Relaxed structures: Hf2VCN2

Biaxial strain was applied to Hf2VCN2 in the (001) plane. Positive strain is tensile. Indices refer to the conventional cell of the ordered crystal (Immm). The atoms and the rest of the lattice relaxed, so that the only stress is the imposed one.

Hf2VCN2 (Immm), -2.4% biaxial strain in the (001) plane, relaxed in PBE (VASP) (doubtful):
{"group": "Immm", "cell": {"a": 3.115, "b": 4.285, "c": 9.678}, "sites": [["C", "2d", 0, 0.5, 0], ["Hf", "4i", 0, 0, 0.3384], ["N", "4j", 0, 0.5, 0.3331], ["V", "2a", 0, 0, 0]]}

Hf2VCN2 (Immm), -1.2% biaxial strain in the (001) plane, relaxed in PBE (VASP) (doubtful):
{"group": "Immm", "cell": {"a": 3.154, "b": 4.337, "c": 9.583}, "sites": [["C", "2d", 0, 0.5, 0], ["Hf", "4i", 0, 0, 0.3373], ["N", "4j", 0, 0.5, 0.3334], ["V", "2a", 0, 0, 0]]}

Hf2VCN2 (Immm), +1.2% biaxial strain in the (001) plane, relaxed in PBE (VASP) (doubtful):
{"group": "Immm", "cell": {"a": 3.23, "b": 4.443, "c": 9.423}, "sites": [["C", "2d", 0, 0.5, 0], ["Hf", "4i", 0, 0, 0.3355], ["N", "4j", 0, 0.5, 0.3338], ["V", "2a", 0, 0, 0]]}

Hf2VCN2 (Immm), +2.4% biaxial strain in the (001) plane, relaxed in PBE (VASP) (doubtful):
{"group": "Immm", "cell": {"a": 3.268, "b": 4.496, "c": 9.353}, "sites": [["C", "2d", 0, 0.5, 0], ["Hf", "4i", 0, 0, 0.3346], ["N", "4j", 0, 0.5, 0.334], ["V", "2a", 0, 0, 0]]}

Hf2VCN2 (Immm), +2.4% biaxial strain in the (001) plane, other dimensions held, relaxed in PBE (VASP) (doubtful):
{"group": "Immm", "cell": {"a": 3.268, "b": 4.496, "c": 9.498}, "sites": [["C", "2d", 0, 0.5, 0], ["Hf", "4i", 0, 0, 0.3356], ["N", "4j", 0, 0.5, 0.3329], ["V", "2a", 0, 0, 0]]}
